Bi3SbS3Te3 (Pm)

The starting structure is that of Bi2Te3 (R-3m), with 1/4 of the Bi replaced by Sb and 1/2 of the Te replaced by S in one ordered arrangement.

PBE+D3(BJ): plane-wave DFT (VASP), gave the structure
HSE06@PBE: hybrid DFT (GPAW), at the PBE+D3(BJ) geometry
PET-MAD-S 1.6+D3(BJ): machine-learned potential, relaxed for itself

Computing times, on virtual CPUs of a shared server
Method | k-points | One run
PBE+D3(BJ) (VASP) | 4×6×3 | not given
GLLB-SC (GPAW) | 4×6×3 | 3.1 min on 2 CPUs
HSE06@PBE (GPAW) | 2×4×2 | 3.2 min on 4 CPUs
PET-MAD-S 1.6+D3(BJ) | n/a | under 1 s on 1 CPU
One run is the wall time to compute the 10-atom cell from scratch, at fixed geometry with those k-points, plus any analysis of its bands, orbitals and charges, which differs between methods.

Spin-orbit coupling is left out of the properties listed below, though the crystal holds Bi and Te. The formation energy's elemental references include the S8 molecule.

Monoclinic, Pm (No. 6), with a = 7.190 Å, b = 4.149 Å, c = 9.991 Å, β = 103.9°
S 1a (0.007, 0, 0.003), 1b (0.282, 1/2, 0.324), 1b (0.499, 1/2, 0.015)
Sb 1a (0.386, 0, 0.184)
Te 1a (0.783, 0, 0.368), 1a (0.219, 0, 0.631), 1b (0.704, 1/2, 0.641)
Bi 1a (0.608, 0, 0.834), 1b (0.108, 1/2, 0.817), 1b (0.903, 1/2, 0.184)

Sb has 5 S at 2.71 to 2.91 and 1 Te at 3.00 Å.

At 0 K, PET-MAD-S 1.6+D3(BJ) finds a vibration that is very soft or unstable.

Band gap (eV): PBE+D3(BJ) gives 0.35, HSE06@PBE gives 0.47
Formation energy (eV/atom): PBE+D3(BJ) gives −0.320, PET-MAD-S 1.6+D3(BJ) gives −0.357
Volume per atom (Å³): PBE+D3(BJ) gives 28.93, PET-MAD-S 1.6+D3(BJ) gives 29.71
Harmonic-mean electron mass (m_e): PBE+D3(BJ) gives 0.365

GLLB-SC in the program GPAW disagrees on the harmonic-mean electron mass, giving 0.234 m_e.